Relaxed structures: SrPd2Ge2

In SrPd2Ge2, one Sr atom in 5 was replaced by Y or La. All runs used one cell of 25 atoms, in which the atoms and the lattice relaxed.

Y substituting for Sr in SrPd2Ge2 (I4/mmm), 1 in 5, relaxed in r2SCAN (VASP):
{"group": "I4/m", "cell": {"a": 9.793, "c": 10.178}, "sites": [["Ge", "4e", 0, 0, 0.3706], ["Ge", "16i", 0.1011, 0.7018, 0.1264], ["Pd", "4d", 0, 0.5, 0.25], ["Pd", "16i", 0.0981, 0.1988, 0.2467], ["Sr", "8h", 0.0984, 0.7002, 0.5], ["Y", "2a", 0, 0, 0]]}

Y substituting for Sr in SrPd2Ge2 (I4/mmm), 1 in 5, relaxed in PBE (Quantum ESPRESSO):
{"group": "I4/m", "cell": {"a": 9.902, "c": 10.208}, "sites": [["Ge", "4e", 0, 0, 0.3702], ["Ge", "16i", 0.1016, 0.7015, 0.1271], ["Pd", "4d", 0, 0.5, 0.25], ["Pd", "16i", 0.0977, 0.1987, 0.2463], ["Sr", "8h", 0.0988, 0.7001, 0.5], ["Y", "2a", 0, 0, 0]]}

La substituting for Sr in SrPd2Ge2 (I4/mmm), 1 in 5, relaxed in r2SCAN (VASP):
{"group": "I4/m", "cell": {"a": 9.845, "c": 10.228}, "sites": [["Ge", "4e", 0, 0, 0.3699], ["Ge", "16i", 0.0998, 0.7022, 0.1281], ["La", "2a", 0, 0, 0], ["Pd", "4d", 0, 0.5, 0.25], ["Pd", "16i", 0.0994, 0.2007, 0.2502], ["Sr", "8h", 0.099, 0.7, 0.5]]}

La substituting for Sr in SrPd2Ge2 (I4/mmm), 1 in 5, relaxed in PBE (Quantum ESPRESSO):
{"group": "I4/m", "cell": {"a": 9.946, "c": 10.262}, "sites": [["Ge", "4e", 0, 0, 0.3696], ["Ge", "16i", 0.0997, 0.7025, 0.1286], ["La", "2a", 0, 0, 0], ["Pd", "4d", 0, 0.5, 0.25], ["Pd", "16i", 0.0995, 0.2008, 0.2504], ["Sr", "8h", 0.0993, 0.6998, 0.5]]}
